Relaxed structures: Au

The amount of Ag in strained Au was varied, by putting it in place of one Au atom in cells of 32, 16 and 8 atoms. In each cell the atoms and the lattice normal to the strained plane relaxed.

Au (Cmcm), under +0.8% of biaxial strain in the (11-20) plane, relaxed in PBE (VASP) (doubtful):
{"group": "Cmcm", "cell": {"a": 2.871, "b": 5.101, "c": 4.912}, "sites": [["Au", "4c", 0, 0.3343, 0.75]]}

Ag substituting for Au in Au (Cmcm), under +0.8% of biaxial strain in the (11-20) plane, 3.12% Ag, relaxed in PBE (VASP):
{"group": "Imm2", "cell": {"a": 9.824, "b": 11.532, "c": 10.201}, "sites": [["Ag", "2b", 0, 0.5, 0.5423], ["Au", "2a", 0, 0, 0.0419], ["Au", "2a", 0, 0, 0.5422], ["Au", "2b", 0, 0.5, 0.0422], ["Au", "4c", 0.2494, 0.5, 0.2085], ["Au", "4c", 0.2494, 0.5, 0.7078], ["Au", "4d", 0, 0.1249, 0.7917], ["Au", "4d", 0, 0.125, 0.2923], ["Au", "4d", 0, 0.2495, 0.0422], ["Au", "4d", 0, 0.2505, 0.5419], ["Au", "4d", 0, 0.3748, 0.2922], ["Au", "4d", 0, 0.375, 0.7922], ["Au", "8e", 0.2492, 0.3749, 0.4577], ["Au", "8e", 0.2495, 0.2505, 0.7076], ["Au", "8e", 0.2499, 0.1249, 0.4582]]}

Ag substituting for Au in Au (Cmcm), under +0.8% of biaxial strain in the (11-20) plane, 6.25% Ag, relaxed in PBE (VASP):
{"group": "Fmm2", "cell": {"a": 9.824, "b": 11.567, "c": 10.201}, "sites": [["Ag", "4a", 0, 0, 0.5821], ["Au", "4a", 0, 0, 0.0819], ["Au", "8b", 0.25, 0.25, 0.4185], ["Au", "8c", 0, 0.1247, 0.3323], ["Au", "8c", 0, 0.1252, 0.8322], ["Au", "8c", 0, 0.2488, 0.5824], ["Au", "8d", 0.2498, 0, 0.4172], ["Au", "16e", 0.2494, 0.1249, 0.6677]]}

Ag substituting for Au in Au (Cmcm), under +0.8% of biaxial strain in the (11-20) plane, 12.5% Ag, relaxed in PBE (VASP) (doubtful):
8
Lattice="4.9121 0 -2.872 4.9121 0 2.872 0 -5.1007 2.872" pbc="T T T"
Au 3.695 -0.829 -1.436
Au 3.684 -3.387 0
Au 6.14 -1.718 0.004
Au 6.14 -4.263 1.436
Au 3.673 -0.829 1.436
Au 3.684 -3.387 2.872
Au 6.14 -1.718 2.868
Ag 6.14 -4.272 4.308
